Relaxed structures: MgCd2ZnO4

In MgCd2ZnO4, one Cd atom in 8 (site 1 of 2) was replaced by Li, Al or Cu. All runs used one cell of 32 atoms, in which the atoms and the lattice relaxed.

Li substituting for Cd (site 1 of 2) in MgCd2ZnO4 (P3m1), 1 in 8, spin-polarized, relaxed in PBE (VASP):
{"group": "P3m1", "cell": {"a": 6.807, "c": 11.296}, "sites": [["Cd", "1a", 0, 0, 0.5056], ["Cd", "3d", 0.0035, 0.5018, 0.5066], ["Cd", "3d", 0.0058, 0.5029, 0.002], ["Li", "1a", 0, 0, 0.9983], ["Mg", "1c", "2/3", "1/3", 0.7504], ["Mg", "3d", 0.1645, 0.3291, 0.7564], ["O", "1a", 0, 0, 0.189], ["O", "1a", 0, 0, 0.7007], ["O", "1c", "2/3", "1/3", 0.4263], ["O", "1c", "2/3", "1/3", 0.924], ["O", "3d", 0.0016, 0.5008, 0.7042], ["O", "3d", 0.1552, 0.3105, 0.9303], ["O", "3d", 0.1663, 0.3326, 0.421], ["O", "3d", 0.5005, 0.0009, 0.2001], ["Zn", "1c", "2/3", "1/3", 0.251], ["Zn", "3d", 0.162, 0.3239, 0.245]]}

Al substituting for Cd (site 1 of 2) in MgCd2ZnO4 (P3m1), 1 in 8, relaxed in PBE (VASP):
{"group": "P3m1", "cell": {"a": 6.846, "c": 11.181}, "sites": [["Al", "1a", 0, 0, 0.9968], ["Cd", "1a", 0, 0, 0.5058], ["Cd", "3d", 0.0014, 0.5007, 0.0021], ["Cd", "3d", 0.0067, 0.5034, 0.5059], ["Mg", "1c", "2/3", "1/3", 0.7493], ["Mg", "3d", 0.164, 0.3279, 0.7554], ["O", "1a", 0, 0, 0.1609], ["O", "1a", 0, 0, 0.7048], ["O", "1c", "2/3", "1/3", 0.4311], ["O", "1c", "2/3", "1/3", 0.9236], ["O", "3d", 0.0051, 0.5025, 0.7111], ["O", "3d", 0.1411, 0.2822, 0.9358], ["O", "3d", 0.1647, 0.3294, 0.4189], ["O", "3d", 0.501, 0.0021, 0.199], ["Zn", "1c", "2/3", "1/3", 0.2545], ["Zn", "3d", 0.1667, 0.3334, 0.2437]]}

Cu substituting for Cd (site 1 of 2) in MgCd2ZnO4 (P3m1), 1 in 8, spin-polarized, relaxed in PBE (VASP):
{"group": "P3m1", "cell": {"a": 6.827, "c": 11.303}, "sites": [["Cd", "1a", 0, 0, 0.505], ["Cd", "3d", 0.0012, 0.5006, 0.0041], ["Cd", "3d", 0.0036, 0.5018, 0.5059], ["Cu", "1a", 0, 0, 0.999], ["Mg", "1c", "2/3", "1/3", 0.7504], ["Mg", "3d", 0.1646, 0.3293, 0.7537], ["O", "1a", 0, 0, 0.1842], ["O", "1a", 0, 0, 0.7014], ["O", "1c", "2/3", "1/3", 0.4274], ["O", "1c", "2/3", "1/3", 0.923], ["O", "3d", 0.0025, 0.5012, 0.7052], ["O", "3d", 0.1533, 0.3067, 0.9297], ["O", "3d", 0.166, 0.3321, 0.4214], ["O", "3d", 0.5004, 0.0009, 0.1999], ["Zn", "1c", "2/3", "1/3", 0.2527], ["Zn", "3d", 0.164, 0.328, 0.2466]]}
